Relaxed structures: Cs2SbOF5

In Cs2SbOF5, one Cs atom in 8 was replaced by K or Rb. All runs used one cell of 36 atoms, in which the atoms and the lattice relaxed.

Cs2SbOF5 (I4mm), relaxed in r2SCAN+SOC (our DFT code):
{"group": "I4mm", "cell": {"a": 6.329, "c": 9.802}, "sites": [["Cs", "4b", 0, 0.5, 0.4995], ["F", "2a", 0, 0, 0.5593], ["F", "8c", 0.2162, 0.2162, 0.734], ["O", "2a", 0, 0, 0.9458], ["Sb", "2a", 0, 0, 0.7586]]}

Cs2SbOF5 (I4mm), relaxed in rev-vdW-DF2 (CP2K):
{"group": "I4mm", "cell": {"a": 6.398, "c": 9.757}, "sites": [["Cs", "4b", 0, 0.5, 0.4988], ["F", "2a", 0, 0, 0.553], ["F", "8c", 0.2208, 0.2208, 0.734], ["O", "2a", 0, 0, 0.9525], ["Sb", "2a", 0, 0, 0.7599]]}

K substituting for Cs in Cs2SbOF5 (I4mm), 1 in 8, relaxed in HSE06 (our DFT code):
{"group": "Fmm2", "cell": {"a": 12.702, "b": 12.712, "c": 20.119}, "sites": [["Cs", "4a", 0, 0, 0.2443], ["Cs", "4a", 0, 0, 0.7581], ["Cs", "4a", 0, 0, 0.9987], ["Cs", "8b", 0.25, 0.25, 0.2502], ["Cs", "8b", 0.25, 0.25, 0.4997], ["F", "8c", 0, 0.2379, 0.7845], ["F", "8d", 0.2467, 0, 0.53], ["F", "16e", 0.1058, 0.1525, 0.88], ["F", "16e", 0.1087, 0.1367, 0.3561], ["F", "16e", 0.1375, 0.1066, 0.6138], ["F", "16e", 0.1467, 0.1068, 0.1153], ["K", "4a", 0, 0, 0.517], ["O", "8c", 0, 0.2119, 0.4701], ["O", "8d", 0.2439, 0, 0.7178], ["Sb", "8c", 0, 0.2362, 0.3804], ["Sb", "8d", 0.2449, 0, 0.6268]]}

K substituting for Cs in Cs2SbOF5 (I4mm), 1 in 8, relaxed in PBEsol (our DFT code):
{"group": "Fmm2", "cell": {"a": 12.466, "b": 12.512, "c": 19.652}, "sites": [["Cs", "4a", 0, 0, 0.2556], ["Cs", "4a", 0, 0, 0.5012], ["Cs", "4a", 0, 0, 0.7423], ["Cs", "8b", 0.25, 0.25, 0.0009], ["Cs", "8b", 0.25, 0.25, 0.2494], ["F", "8c", 0, 0.2458, 0.9728], ["F", "8d", 0.2419, 0, 0.7191], ["F", "16e", 0.1096, 0.1348, 0.8857], ["F", "16e", 0.1098, 0.1439, 0.3849], ["F", "16e", 0.1338, 0.1116, 0.1418], ["F", "16e", 0.148, 0.1084, 0.6227], ["K", "4a", 0, 0, 0.983], ["O", "8c", 0, 0.2449, 0.7789], ["O", "8d", 0.2183, 0, 0.0264], ["Sb", "8c", 0, 0.2451, 0.8728], ["Sb", "8d", 0.2377, 0, 0.1195]]}

K substituting for Cs in Cs2SbOF5 (I4mm), 1 in 8, relaxed in r2SCAN (our DFT code):
{"group": "Fmm2", "cell": {"a": 12.438, "b": 12.576, "c": 19.663}, "sites": [["Cs", "4a", 0, 0, 0.2569], ["Cs", "4a", 0, 0, 0.5014], ["Cs", "4a", 0, 0, 0.7436], ["Cs", "8b", 0.25, 0.25, 0.0023], ["Cs", "8b", 0.25, 0.25, 0.2493], ["F", "8c", 0, 0.2423, 0.9722], ["F", "8d", 0.2464, 0, 0.7183], ["F", "16e", 0.1091, 0.1343, 0.8848], ["F", "16e", 0.1093, 0.1467, 0.3857], ["F", "16e", 0.1328, 0.1103, 0.1393], ["F", "16e", 0.1491, 0.1072, 0.6244], ["K", "4a", 0, 0, 0.9834], ["O", "8c", 0, 0.2455, 0.7795], ["O", "8d", 0.2219, 0, 0.0263], ["Sb", "8c", 0, 0.2437, 0.8729], ["Sb", "8d", 0.2372, 0, 0.1192]]}

K substituting for Cs in Cs2SbOF5 (I4mm), 1 in 8, relaxed in r2SCAN+SOC (our DFT code):
{"group": "Fmm2", "cell": {"a": 12.438, "b": 12.576, "c": 19.662}, "sites": [["Cs", "4a", 0, 0, 0.2569], ["Cs", "4a", 0, 0, 0.5014], ["Cs", "4a", 0, 0, 0.7437], ["Cs", "8b", 0.25, 0.25, 0.0023], ["Cs", "8b", 0.25, 0.25, 0.2493], ["F", "8c", 0, 0.2424, 0.9722], ["F", "8d", 0.2465, 0, 0.7183], ["F", "16e", 0.1091, 0.1343, 0.8848], ["F", "16e", 0.1093, 0.1467, 0.3856], ["F", "16e", 0.1328, 0.1103, 0.1393], ["F", "16e", 0.1491, 0.1073, 0.6244], ["K", "4a", 0, 0, 0.9834], ["O", "8c", 0, 0.2454, 0.7795], ["O", "8d", 0.2219, 0, 0.0263], ["Sb", "8c", 0, 0.2437, 0.8729], ["Sb", "8d", 0.2372, 0, 0.1192]]}

K substituting for Cs in Cs2SbOF5 (I4mm), 1 in 8, relaxed in rev-vdW-DF2 (CP2K):
{"group": "Fmm2", "cell": {"a": 12.527, "b": 12.738, "c": 19.572}, "sites": [["Cs", "4a", 0, 0, 0.258], ["Cs", "4a", 0, 0, 0.5014], ["Cs", "4a", 0, 0, 0.7439], ["Cs", "8b", 0.25, 0.25, 0.0029], ["Cs", "8b", 0.25, 0.25, 0.2489], ["F", "8c", 0, 0.2392, 0.9756], ["F", "8d", 0.2496, 0, 0.7213], ["F", "16e", 0.1116, 0.1455, 0.3869], ["F", "16e", 0.1119, 0.1312, 0.8845], ["F", "16e", 0.1298, 0.1124, 0.1374], ["F", "16e", 0.1461, 0.1092, 0.6256], ["K", "4a", 0, 0, 0.9849], ["O", "8c", 0, 0.2463, 0.7766], ["O", "8d", 0.2258, 0, 0.0224], ["Sb", "8c", 0, 0.2427, 0.8726], ["Sb", "8d", 0.2373, 0, 0.1181]]}

Rb substituting for Cs in Cs2SbOF5 (I4mm), 1 in 8, relaxed in HSE06 (our DFT code):
{"group": "Fmm2", "cell": {"a": 12.724, "b": 12.776, "c": 20.053}, "sites": [["Cs", "4a", 0, 0, 0.2521], ["Cs", "4a", 0, 0, 0.5002], ["Cs", "4a", 0, 0, 0.7458], ["Cs", "8b", 0.25, 0.25, 0.0005], ["Cs", "8b", 0.25, 0.25, 0.2489], ["F", "8c", 0, 0.2462, 0.9696], ["F", "8d", 0.2443, 0, 0.7172], ["F", "16e", 0.1068, 0.14, 0.8844], ["F", "16e", 0.1068, 0.146, 0.3848], ["F", "16e", 0.1396, 0.1074, 0.1381], ["F", "16e", 0.147, 0.1061, 0.6269], ["O", "8c", 0, 0.2475, 0.781], ["O", "8d", 0.2324, 0, 0.0291], ["Rb", "4a", 0, 0, 0.9899], ["Sb", "8c", 0, 0.2469, 0.8723], ["Sb", "8d", 0.2436, 0, 0.1201]]}

Rb substituting for Cs in Cs2SbOF5 (I4mm), 1 in 8, relaxed in PBEsol (our DFT code):
{"group": "Fmm2", "cell": {"a": 12.502, "b": 12.574, "c": 19.573}, "sites": [["Cs", "4a", 0, 0, 0.2522], ["Cs", "4a", 0, 0, 0.5002], ["Cs", "4a", 0, 0, 0.7466], ["Cs", "8b", 0.25, 0.25, 0.0008], ["Cs", "8b", 0.25, 0.25, 0.2489], ["F", "8c", 0, 0.2458, 0.9725], ["F", "8d", 0.2477, 0, 0.7204], ["F", "16e", 0.1096, 0.1371, 0.8842], ["F", "16e", 0.1097, 0.1432, 0.3849], ["F", "16e", 0.1367, 0.1101, 0.1361], ["F", "16e", 0.1436, 0.1089, 0.6289], ["O", "8c", 0, 0.248, 0.7777], ["O", "8d", 0.2374, 0, 0.0257], ["Rb", "4a", 0, 0, 0.9911], ["Sb", "8c", 0, 0.2469, 0.872], ["Sb", "8d", 0.2445, 0, 0.1198]]}

Rb substituting for Cs in Cs2SbOF5 (I4mm), 1 in 8, relaxed in r2SCAN (our DFT code):
{"group": "Fmm2", "cell": {"a": 12.53, "b": 12.622, "c": 19.572}, "sites": [["Cs", "4a", 0, 0, 0.2537], ["Cs", "4a", 0, 0, 0.5008], ["Cs", "4a", 0, 0, 0.7472], ["Cs", "8b", 0.25, 0.25, 0.0017], ["Cs", "8b", 0.25, 0.25, 0.2496], ["F", "8c", 0, 0.2449, 0.9719], ["F", "8d", 0.2497, 0, 0.7194], ["F", "16e", 0.1087, 0.1373, 0.8841], ["F", "16e", 0.1088, 0.1452, 0.3848], ["F", "16e", 0.1365, 0.1089, 0.1349], ["F", "16e", 0.1454, 0.1078, 0.6291], ["O", "8c", 0, 0.2474, 0.7783], ["O", "8d", 0.2379, 0, 0.0258], ["Rb", "4a", 0, 0, 0.9928], ["Sb", "8c", 0, 0.246, 0.8721], ["Sb", "8d", 0.2437, 0, 0.1195]]}

Rb substituting for Cs in Cs2SbOF5 (I4mm), 1 in 8, relaxed in r2SCAN+SOC (our DFT code):
{"group": "Fmm2", "cell": {"a": 12.53, "b": 12.621, "c": 19.573}, "sites": [["Cs", "4a", 0, 0, 0.2536], ["Cs", "4a", 0, 0, 0.5008], ["Cs", "4a", 0, 0, 0.7473], ["Cs", "8b", 0.25, 0.25, 0.0016], ["Cs", "8b", 0.25, 0.25, 0.2496], ["F", "8c", 0, 0.2448, 0.9719], ["F", "8d", 0.2496, 0, 0.7194], ["F", "16e", 0.1087, 0.1372, 0.8841], ["F", "16e", 0.1088, 0.1452, 0.3848], ["F", "16e", 0.1365, 0.1089, 0.1349], ["F", "16e", 0.1454, 0.1078, 0.629], ["O", "8c", 0, 0.2474, 0.7783], ["O", "8d", 0.2378, 0, 0.0258], ["Rb", "4a", 0, 0, 0.9928], ["Sb", "8c", 0, 0.246, 0.8721], ["Sb", "8d", 0.2437, 0, 0.1195]]}

Rb substituting for Cs in Cs2SbOF5 (I4mm), 1 in 8, relaxed in rev-vdW-DF2 (CP2K):
{"group": "Fmm2", "cell": {"a": 12.651, "b": 12.799, "c": 19.467}, "sites": [["Cs", "4a", 0, 0, 0.2541], ["Cs", "4a", 0, 0, 0.5003], ["Cs", "4a", 0, 0, 0.7478], ["Cs", "8b", 0.25, 0.25, 0.002], ["Cs", "8b", 0.25, 0.25, 0.2494], ["F", "8c", 0, 0.2448, 0.9748], ["F", "8d", 0.2494, 0, 0.7229], ["F", "16e", 0.1106, 0.135, 0.8838], ["F", "16e", 0.1114, 0.1433, 0.3849], ["F", "16e", 0.1352, 0.1107, 0.135], ["F", "16e", 0.1413, 0.1094, 0.6296], ["O", "8c", 0, 0.2482, 0.7747], ["O", "8d", 0.2394, 0, 0.0226], ["Rb", "4a", 0, 0, 0.9933], ["Sb", "8c", 0, 0.2461, 0.8712], ["Sb", "8d", 0.2449, 0, 0.1191]]}
